Relaxed structures: Mo5Pt4

Films of Mo5Pt4 with (110) faces were cut to different thicknesses. Each has the bulk's composition, and bare surfaces. Indices refer to the conventional cell of the ordered crystal (I4/mmm). On the cubic axes of the simpler crystal in which Mo and Pt aren't told apart, (110) is of the type {100}. The in-plane lattice was held at the bulk's, and all atoms relaxed.

The (110) surface of Mo5Pt4 (I4/mmm), 5.9 Å film, relaxed in r2SCAN:
9
Lattice="6.2609 0.0048 0 -1.2116 3.697 0 0 0 17.0403" pbc="T T F"
Pt 3.773 1.236 6.629
Pt 1.277 2.465 6.629
Mo 0 0 6.693
Mo 1.749 0.573 8.52
Mo -0.606 1.849 8.52
Mo 3.3 3.129 8.52
Mo 0 0 10.347
Pt 3.773 1.236 10.411
Pt 1.277 2.465 10.411

The (110) surface of Mo5Pt4 (I4/mmm), 5.9 Å film, relaxed in PBEsol:
9
Lattice="6.2211 -0.0004 0 -1.207 3.6829 0 0 0 17.0403" pbc="T T F"
Pt 3.75 1.229 6.647
Pt 1.264 2.454 6.647
Mo 0 0 6.693
Mo 1.756 0.575 8.52
Mo -0.603 1.841 8.52
Mo 3.258 3.107 8.52
Mo 0 0 10.348
Pt 3.75 1.229 10.393
Pt 1.264 2.454 10.393

The (110) surface of Mo5Pt4 (I4/mmm), 11.8 Å film, relaxed in r2SCAN:
18
Lattice="6.2609 0.0048 0 -1.2116 3.697 0 0 0 22.952" pbc="T T F"
Pt 3.796 1.244 6.589
Pt 1.253 2.458 6.589
Mo 0 0 6.727
Mo 1.871 0.613 8.455
Mo -0.606 1.849 8.531
Mo 3.179 3.089 8.455
Pt 3.786 1.241 10.436
Pt 1.264 2.461 10.436
Mo 0 0 10.601
Mo -0.606 1.849 12.351
Pt 1.869 0.613 12.516
Pt 3.18 3.089 12.516
Mo 0 0 14.421
Mo 3.785 1.24 14.497
Mo 1.265 2.462 14.497
Mo -0.606 1.849 16.225
Pt 1.859 0.609 16.363
Pt 3.19 3.093 16.363

The (110) surface of Mo5Pt4 (I4/mmm), 11.8 Å film, relaxed in PBEsol:
18
Lattice="6.2211 -0.0004 0 -1.207 3.6829 0 0 0 22.952" pbc="T T F"
Pt 3.771 1.236 6.633
Pt 1.243 2.447 6.633
Mo 0 0 6.741
Mo 1.867 0.612 8.488
Mo -0.603 1.841 8.548
Mo 3.147 3.071 8.488
Pt 3.763 1.233 10.445
Pt 1.251 2.449 10.445
Mo 0 0 10.589
Mo -0.603 1.841 12.363
Pt 1.854 0.608 12.507
Pt 3.16 3.075 12.507
Mo 0 0 14.404
Mo 3.75 1.229 14.464
Mo 1.264 2.453 14.464
Mo -0.603 1.841 16.211
Pt 1.847 0.605 16.319
Pt 3.167 3.077 16.319

The (110) surface of Mo5Pt4 (I4/mmm), 17.7 Å film, relaxed in r2SCAN:
27
Lattice="6.2609 0.0048 0 -1.2116 3.697 0 0 0 28.8638" pbc="T T F"
Pt 3.795 1.244 6.568
Pt 1.255 2.458 6.568
Mo 0 0 6.694
Mo 1.85 0.606 8.436
Mo 3.199 3.096 8.436
Mo -0.606 1.849 8.511
Pt 3.79 1.242 10.416
Pt 1.26 2.46 10.416
Mo 0 0 10.536
Mo -0.606 1.849 12.351
Pt 1.852 0.607 12.488
Pt 3.197 3.095 12.488
Mo 0 0 14.432
Mo 3.716 1.218 14.432
Mo 1.334 2.484 14.432
Pt 1.852 0.607 16.376
Pt 3.197 3.095 16.376
Mo -0.606 1.849 16.513
Mo 0 0 18.328
Pt 3.79 1.242 18.448
Pt 1.26 2.46 18.448
Mo 1.85 0.606 20.427
Mo -0.606 1.849 20.353
Mo 3.199 3.096 20.427
Mo 0 0 22.169
Pt 3.795 1.244 22.296
Pt 1.255 2.458 22.296

The (110) surface of Mo5Pt4 (I4/mmm), 17.7 Å film, relaxed in PBEsol:
27
Lattice="6.2211 -0.0004 0 -1.207 3.6829 0 0 0 28.8638" pbc="T T F"
Pt 3.77 1.235 6.63
Pt 1.245 2.447 6.63
Mo 0 0 6.733
Mo 1.849 0.606 8.487
Mo -0.603 1.841 8.548
Mo 3.165 3.077 8.487
Pt 3.768 1.235 10.445
Pt 1.246 2.448 10.445
Mo 0 0 10.553
Mo -0.603 1.841 12.377
Pt 1.84 0.603 12.502
Pt 3.174 3.079 12.502
Mo 0 0 14.432
Mo 3.695 1.211 14.432
Mo 1.32 2.472 14.432
Pt 1.84 0.603 16.362
Pt 3.174 3.079 16.362
Mo -0.603 1.841 16.487
Mo 0 0 18.311
Pt 3.768 1.235 18.419
Pt 1.246 2.448 18.419
Mo -0.603 1.841 20.316
Mo 1.849 0.606 20.376
Mo 3.165 3.077 20.376
Mo 0 0 22.131
Pt 3.77 1.235 22.233
Pt 1.245 2.447 22.233
